Relaxed structures: Ta2NiIrPt2Zn2

Biaxial strain was applied to Ta2NiIrPt2Zn2 in the (001) plane. Positive strain is tensile. Indices refer to the conventional cell of the ordered crystal (C222). On the tetragonal axes of the simpler crystal in which Ni and Ir aren't told apart, (001) is of the type {110}. The atoms and the rest of the lattice relaxed, so that the only stress is the imposed one.

Ta2NiIrPt2Zn2 (C222), relaxed in SOGGA (VASP):
{"group": "C222", "cell": {"a": 5.56, "b": 7.399, "c": 5.566}, "sites": [["Ir", "2c", 0, 0.5, 0.5], ["Ni", "2a", 0, 0, 0], ["Pt", "2b", 0, 0.5, 0], ["Pt", "2d", 0, 0, 0.5], ["Ta", "4k", 0.25, 0.25, 0.748], ["Zn", "4k", 0.25, 0.25, 0.2415]]}

Ta2NiIrPt2Zn2 (C222), relaxed in LDA (SIESTA):
{"group": "C222", "cell": {"a": 5.541, "b": 7.332, "c": 5.546}, "sites": [["Ir", "2a", 0, 0, 0], ["Ni", "2c", 0, 0.5, 0.5], ["Pt", "2b", 0, 0.5, 0], ["Pt", "2d", 0, 0, 0.5], ["Ta", "4k", 0.25, 0.25, 0.7516], ["Zn", "4k", 0.25, 0.25, 0.2588]]}

Ta2NiIrPt2Zn2 (C222), -1.6% biaxial strain in the (001) plane, relaxed in r2SCAN (our DFT code):
{"group": "C222", "cell": {"a": 5.534, "b": 7.272, "c": 5.72}, "sites": [["Ir", "2c", 0, 0.5, 0.5], ["Ni", "2a", 0, 0, 0], ["Pt", "2b", 0, 0.5, 0], ["Pt", "2d", 0, 0, 0.5], ["Ta", "4k", 0.25, 0.25, 0.7483], ["Zn", "4k", 0.25, 0.25, 0.2402]]}

Ta2NiIrPt2Zn2 (C222), -1.6% biaxial strain in the (001) plane, relaxed in PBEsol (our DFT code):
{"group": "C222", "cell": {"a": 5.488, "b": 7.293, "c": 5.67}, "sites": [["Ir", "2a", 0, 0, 0], ["Ni", "2c", 0, 0.5, 0.5], ["Pt", "2b", 0, 0.5, 0], ["Pt", "2d", 0, 0, 0.5], ["Ta", "4k", 0.25, 0.25, 0.7516], ["Zn", "4k", 0.25, 0.25, 0.2593]]}

Ta2NiIrPt2Zn2 (C222), -1.6% biaxial strain in the (001) plane, relaxed in SOGGA (VASP):
{"group": "C222", "cell": {"a": 5.471, "b": 7.281, "c": 5.65}, "sites": [["Ir", "2a", 0, 0, 0], ["Ni", "2c", 0, 0.5, 0.5], ["Pt", "2b", 0, 0.5, 0], ["Pt", "2d", 0, 0, 0.5], ["Ta", "4k", 0.25, 0.25, 0.7513], ["Zn", "4k", 0.25, 0.25, 0.2588]]}

Ta2NiIrPt2Zn2 (C222), -1.6% biaxial strain in the (001) plane, relaxed in r2SCAN+rVV10 (our DFT code):
{"group": "C222", "cell": {"a": 5.512, "b": 7.258, "c": 5.696}, "sites": [["Ir", "2a", 0, 0, 0], ["Ni", "2c", 0, 0.5, 0.5], ["Pt", "2b", 0, 0.5, 0], ["Pt", "2d", 0, 0, 0.5], ["Ta", "4k", 0.25, 0.25, 0.7512], ["Zn", "4k", 0.25, 0.25, 0.2594]]}

Ta2NiIrPt2Zn2 (C222), -0.8% biaxial strain in the (001) plane, relaxed in r2SCAN (our DFT code):
{"group": "C222", "cell": {"a": 5.579, "b": 7.331, "c": 5.673}, "sites": [["Ir", "2a", 0, 0, 0], ["Ni", "2c", 0, 0.5, 0.5], ["Pt", "2b", 0, 0.5, 0], ["Pt", "2d", 0, 0, 0.5], ["Ta", "4k", 0.25, 0.25, 0.7519], ["Zn", "4k", 0.25, 0.25, 0.2596]]}

Ta2NiIrPt2Zn2 (C222), -0.8% biaxial strain in the (001) plane, relaxed in PBEsol (our DFT code):
{"group": "C222", "cell": {"a": 5.532, "b": 7.352, "c": 5.624}, "sites": [["Ir", "2a", 0, 0, 0], ["Ni", "2c", 0, 0.5, 0.5], ["Pt", "2b", 0, 0.5, 0], ["Pt", "2d", 0, 0, 0.5], ["Ta", "4k", 0.25, 0.25, 0.7519], ["Zn", "4k", 0.25, 0.25, 0.2591]]}

Ta2NiIrPt2Zn2 (C222), -0.8% biaxial strain in the (001) plane, relaxed in SOGGA (VASP):
{"group": "C222", "cell": {"a": 5.516, "b": 7.34, "c": 5.605}, "sites": [["Ir", "2c", 0, 0.5, 0.5], ["Ni", "2a", 0, 0, 0], ["Pt", "2b", 0, 0.5, 0], ["Pt", "2d", 0, 0, 0.5], ["Ta", "4k", 0.25, 0.25, 0.7484], ["Zn", "4k", 0.25, 0.25, 0.2414]]}

Ta2NiIrPt2Zn2 (C222), -0.8% biaxial strain in the (001) plane, relaxed in r2SCAN+rVV10 (our DFT code):
{"group": "C222", "cell": {"a": 5.557, "b": 7.317, "c": 5.649}, "sites": [["Ir", "2a", 0, 0, 0], ["Ni", "2c", 0, 0.5, 0.5], ["Pt", "2b", 0, 0.5, 0], ["Pt", "2d", 0, 0, 0.5], ["Ta", "4k", 0.25, 0.25, 0.7515], ["Zn", "4k", 0.25, 0.25, 0.2591]]}

Ta2NiIrPt2Zn2 (C222), +0.8% biaxial strain in the (001) plane, relaxed in r2SCAN (our DFT code):
{"group": "C222", "cell": {"a": 5.669, "b": 7.45, "c": 5.59}, "sites": [["Ir", "2c", 0, 0.5, 0.5], ["Ni", "2a", 0, 0, 0], ["Pt", "2b", 0, 0.5, 0], ["Pt", "2d", 0, 0, 0.5], ["Ta", "4k", 0.25, 0.25, 0.7474], ["Zn", "4k", 0.25, 0.25, 0.2405]]}

Ta2NiIrPt2Zn2 (C222), +0.8% biaxial strain in the (001) plane, relaxed in PBEsol (our DFT code):
{"group": "C222", "cell": {"a": 5.622, "b": 7.471, "c": 5.546}, "sites": [["Ir", "2c", 0, 0.5, 0.5], ["Ni", "2a", 0, 0, 0], ["Pt", "2b", 0, 0.5, 0], ["Pt", "2d", 0, 0, 0.5], ["Ta", "4k", 0.25, 0.25, 0.7473], ["Zn", "4k", 0.25, 0.25, 0.241]]}

Ta2NiIrPt2Zn2 (C222), +0.8% biaxial strain in the (001) plane, relaxed in SOGGA (VASP):
{"group": "C222", "cell": {"a": 5.605, "b": 7.458, "c": 5.53}, "sites": [["Ir", "2a", 0, 0, 0], ["Ni", "2c", 0, 0.5, 0.5], ["Pt", "2b", 0, 0.5, 0], ["Pt", "2d", 0, 0, 0.5], ["Ta", "4k", 0.25, 0.25, 0.7524], ["Zn", "4k", 0.25, 0.25, 0.2585]]}

Ta2NiIrPt2Zn2 (C222), +0.8% biaxial strain in the (001) plane, relaxed in r2SCAN+rVV10 (our DFT code):
{"group": "C222", "cell": {"a": 5.646, "b": 7.435, "c": 5.568}, "sites": [["Ir", "2c", 0, 0.5, 0.5], ["Ni", "2a", 0, 0, 0], ["Pt", "2b", 0, 0.5, 0], ["Pt", "2d", 0, 0, 0.5], ["Ta", "4k", 0.25, 0.25, 0.7479], ["Zn", "4k", 0.25, 0.25, 0.241]]}

Ta2NiIrPt2Zn2 (C222), +1.6% biaxial strain in the (001) plane, relaxed in r2SCAN (our DFT code):
{"group": "C222", "cell": {"a": 5.714, "b": 7.509, "c": 5.556}, "sites": [["Ir", "2a", 0, 0, 0], ["Ni", "2c", 0, 0.5, 0.5], ["Pt", "2b", 0, 0.5, 0], ["Pt", "2d", 0, 0, 0.5], ["Ta", "4k", 0.25, 0.25, 0.7531], ["Zn", "4k", 0.25, 0.25, 0.2596]]}

Ta2NiIrPt2Zn2 (C222), +1.6% biaxial strain in the (001) plane, relaxed in PBEsol (our DFT code):
{"group": "C222", "cell": {"a": 5.666, "b": 7.53, "c": 5.513}, "sites": [["Ir", "2a", 0, 0, 0], ["Ni", "2c", 0, 0.5, 0.5], ["Pt", "2b", 0, 0.5, 0], ["Pt", "2d", 0, 0, 0.5], ["Ta", "4k", 0.25, 0.25, 0.7532], ["Zn", "4k", 0.25, 0.25, 0.2591]]}

Ta2NiIrPt2Zn2 (C222), +1.6% biaxial strain in the (001) plane, relaxed in SOGGA (VASP):
{"group": "C222", "cell": {"a": 5.649, "b": 7.518, "c": 5.498}, "sites": [["Ir", "2a", 0, 0, 0], ["Ni", "2c", 0, 0.5, 0.5], ["Pt", "2b", 0, 0.5, 0], ["Pt", "2d", 0, 0, 0.5], ["Ta", "4k", 0.25, 0.25, 0.7529], ["Zn", "4k", 0.25, 0.25, 0.2586]]}

Ta2NiIrPt2Zn2 (C222), +1.6% biaxial strain in the (001) plane, relaxed in r2SCAN+rVV10 (our DFT code):
{"group": "C222", "cell": {"a": 5.691, "b": 7.494, "c": 5.534}, "sites": [["Ir", "2c", 0, 0.5, 0.5], ["Ni", "2a", 0, 0, 0], ["Pt", "2b", 0, 0.5, 0], ["Pt", "2d", 0, 0, 0.5], ["Ta", "4k", 0.25, 0.25, 0.7474], ["Zn", "4k", 0.25, 0.25, 0.2409]]}

Ta2NiIrPt2Zn2 (C222), +1.6% biaxial strain in the (001) plane, relaxed in HSE06 (our DFT code):
{"group": "C222", "cell": {"a": 5.759, "b": 7.424, "c": 5.577}, "sites": [["Ir", "2c", 0, 0.5, 0.5], ["Ni", "2a", 0, 0, 0], ["Pt", "2b", 0, 0.5, 0], ["Pt", "2d", 0, 0, 0.5], ["Ta", "4k", 0.25, 0.25, 0.7463], ["Zn", "4k", 0.25, 0.25, 0.2399]]}

Ta2NiIrPt2Zn2 (C222), +1.6% biaxial strain in the (001) plane, relaxed in LDA (SIESTA):
{"group": "C222", "cell": {"a": 5.629, "b": 7.449, "c": 5.476}, "sites": [["Ir", "2c", 0, 0.5, 0.5], ["Ni", "2a", 0, 0, 0], ["Pt", "2b", 0, 0.5, 0], ["Pt", "2d", 0, 0, 0.5], ["Ta", "4k", 0.25, 0.25, 0.7475], ["Zn", "4k", 0.25, 0.25, 0.2412]]}

Ta2NiIrPt2Zn2 (C222), +1.6% biaxial strain in the (001) plane, other dimensions held, relaxed in r2SCAN (our DFT code):
{"group": "C222", "cell": {"a": 5.714, "b": 7.509, "c": 5.629}, "sites": [["Ir", "2a", 0, 0, 0], ["Ni", "2c", 0, 0.5, 0.5], ["Pt", "2b", 0, 0.5, 0], ["Pt", "2d", 0, 0, 0.5], ["Ta", "4k", 0.25, 0.25, 0.7539], ["Zn", "4k", 0.25, 0.25, 0.2604]]}

Ta2NiIrPt2Zn2 (C222), +1.6% biaxial strain in the (001) plane, other dimensions held, relaxed in PBEsol (our DFT code):
{"group": "C222", "cell": {"a": 5.666, "b": 7.53, "c": 5.583}, "sites": [["Ir", "2a", 0, 0, 0], ["Ni", "2c", 0, 0.5, 0.5], ["Pt", "2b", 0, 0.5, 0], ["Pt", "2d", 0, 0, 0.5], ["Ta", "4k", 0.25, 0.25, 0.7539], ["Zn", "4k", 0.25, 0.25, 0.2599]]}

Ta2NiIrPt2Zn2 (C222), +1.6% biaxial strain in the (001) plane, other dimensions held, relaxed in SOGGA (VASP):
{"group": "C222", "cell": {"a": 5.649, "b": 7.518, "c": 5.566}, "sites": [["Ir", "2a", 0, 0, 0], ["Ni", "2c", 0, 0.5, 0.5], ["Pt", "2b", 0, 0.5, 0], ["Pt", "2d", 0, 0, 0.5], ["Ta", "4k", 0.25, 0.25, 0.7536], ["Zn", "4k", 0.25, 0.25, 0.2593]]}

Ta2NiIrPt2Zn2 (C222), +1.6% biaxial strain in the (001) plane, other dimensions held, relaxed in r2SCAN+rVV10 (our DFT code):
{"group": "C222", "cell": {"a": 5.691, "b": 7.494, "c": 5.607}, "sites": [["Ir", "2c", 0, 0.5, 0.5], ["Ni", "2a", 0, 0, 0], ["Pt", "2b", 0, 0.5, 0], ["Pt", "2d", 0, 0, 0.5], ["Ta", "4k", 0.25, 0.25, 0.7467], ["Zn", "4k", 0.25, 0.25, 0.2402]]}
